Crystal record: Ca3Ir2Au (P4/mmm)

This crystal was built from Ca3Pt2Au (P4/mmm) by replacing Pt by Ir.

The geometry is from PBEsol (our DFT code, 420 eV cutoff) under symmetry constraints. Values from the hybrid HSE06 (our DFT code) and the machine-learned potential MACE-MPA-0 follow a separate relaxation.

Computing times, on virtual CPUs of a shared AMD EPYC server
Method | k-points | One run
PBEsol (our DFT code) | 11×11×4 | 29 s on 1 CPU
rMS-RPBEl (VASP) | 11×11×4 | not given
r2SCAN (Quantum ESPRESSO) | 11×11×4 | not given
HSE06 (our DFT code) | 9×9×3 | 41 s on 4 CPUs
MACE-MPA-0 | n/a | under 1 s on 1 CPU
One run is the wall time to compute the 6-atom cell from scratch, at fixed geometry with those k-points, plus any analysis of its bands, orbitals and charges, which differs between methods.

A machine-learned potential finds that this structure, once disturbed, distorts and gains at least 28 meV per atom. HSE06 tends to make a metal's bands too wide and its moments too large, so a GGA is often nearer to measurement. The density of states is a broadened average over interpolated bands, and can be 20% or more from the value at the Fermi level itself.

The crystal is tetragonal (P4/mmm). Its primitive cell in fractional coordinates:
a, b, c = 3.278, 3.278, 11.17 Å; α, β, γ = 90°, 90°, 90°
Ca 0 0 0
Ca 0 0 0.3161
Ca 0 0 0.6839
Ir 0.5 0.5 0.1632
Ir 0.5 0.5 0.8368
Au 0.5 0.5 0.5

Property | Method and value
Formation energy (eV/atom) | PBEsol gives −0.279, HSE06 gives −0.301, MACE-MPA-0 gives −0.333
Volume per atom (Å³) | PBEsol gives 20.00, HSE06 gives 20.84, MACE-MPA-0 gives 21.33
Bulk modulus (GPa) | PBEsol gives 80, MACE-MPA-0 gives 67
Density of states at E_F (states/eV per atom) | PBEsol gives 0.34, HSE06 gives 0.23
Shear modulus (GPa) | PBEsol gives 34, MACE-MPA-0 gives 27
Debye temperature from elasticity (K) | PBEsol gives 231, MACE-MPA-0 gives 206
Highest phonon at Γ (cm⁻¹) | PBEsol gives 229, MACE-MPA-0 gives 195

It has no band gap in PBEsol. It has none in HSE06 either. With 15×15×5 k-points in place of 11×11×4, PBEsol gives a density of states at E_F of 0.38 states/eV per atom.

At 0 K, PBEsol finds no imaginary vibration at the zone centre, though MACE-MPA-0 finds a vibration that is very soft or unstable.